K2PdNi3O6 (C2/m)

The starting structure is that of KPd2O3 (R-3m), with the Pd on one of its sites replaced by Ni.

VASP relaxed the atoms and the lattice in PBE+U, with PBE PAW potentials (O, K_sv, Ni_pv, Pd), a 520 eV cutoff, Gaussian smearing of 0.05 eV, U = 6.2 eV on Ni d and 5×5×5 k-points along the computed cell's own vectors. r2SCAN was run once at that geometry, with no U, from the same starting spins. The spins are collinear and spin–orbit coupling is left out, so no moment has an orbital part. An atom's moment is the part within a sphere round it, so the atoms' moments needn't add up to the cell's. In a test, such moments on V to Ni lay typically 0.2 to 0.4 μB from measured ordered moments. In a test, a search of spin orders like the one below ended with antiparallel spins for three in four known antiferromagnets, and with parallel ones for seven in eight ferromagnets.

Computing times, on virtual CPUs of a shared Intel Xeon server
Method | k-points | Work | Runs | Total CPU time
PBE+U (VASP) | 5×5×5 | 1 cell of 12 atoms, relaxed | 16 | 28 h
r2SCAN (VASP) | 5×5×5 | 1 cell of 12 atoms, fixed geometry | 1 | 1.9 h
A total includes any relaxation, mostly from another method's geometry, and further runs for band edges, spin states, other properties or references, whose cells and meshes can differ.

The relaxed crystal lies within 0.1 Å of the higher symmetry R-3m. In a test of crystals so near a higher symmetry, about one in twenty had stopped over 1 meV per atom short of its minimum. The PBE+U formation energy is against the pure elements, each relaxed by the same method but with no U on Ni. It includes the fitted corrections of Wang et al. (2021) that the Materials Project uses: −0.687 eV for each O and −2.541 eV for each Ni. In a test on known compounds, such values lay typically 0.05 eV per atom from measured enthalpies, and over 0.18 in one case of ten. It doesn't show whether the crystal is stable against other compounds.

The crystal is monoclinic, C2/m (No. 12), with a = 10.462 Å, b = 6.079 Å, c = 7.076 Å, β = 119.4°. These and the sites are of the conventional cell, and the computed one has 12 atoms.

Element | Site | Position | Spin moment in PBE+U (μB) | Spin moment in r2SCAN (μB)
O | 8j | 0.1379, 0.2550, 0.1558 | 0.01 | 0.00
O | 4i | 0.1141, 0, 0.8356 | 0.08 | 0.00
K | 4i | 0.1685, 0, 0.5057 | 0.00 | 0.00
Ni | 4e | 1/4, 1/4, 0 | 1.74 | 0.03
Ni | 2b | 0, 1/2, 0 | −1.72 | −0.07
Pd | 2a | 0, 0, 0 | 0.00 | 0.00

Property | Method and value
Net spin moment of the 12-atom cell | PBE+U gives 2.00 μB, r2SCAN gives 0.00 μB
Formation energy | PBE+U gives −1.193 eV/atom
Volume | PBE+U gives 16.34 Å³ per atom

In PBE+U the state given has antiparallel spins that don't cancel, and a gap at the computed k-points. Its spins started with sizes of 3 μB on Ni. The crystal was first relaxed from a start with parallel spins, and two other patterns of signs were then tried at that geometry. The lower lay 39 meV per atom of Ni below the first state, so it was relaxed in its turn and is the one given. The first had parallel spins, with a net moment of 6.00 μB for this cell. An order that wasn't tried may lie lower. The same was done from low starting moments on Ni, which ended 42 meV per atom higher, with no moment on Ni. The relaxation kept the symmetry of the atoms and their starting spins. Any distortions of under 0.02 Å were then averaged out. The crystal started in the space group R-3m and ended in C2/m. That change may belong to this one state at 0 K, and need not be seen in a sample. r2SCAN reached another spin state than PBE+U did.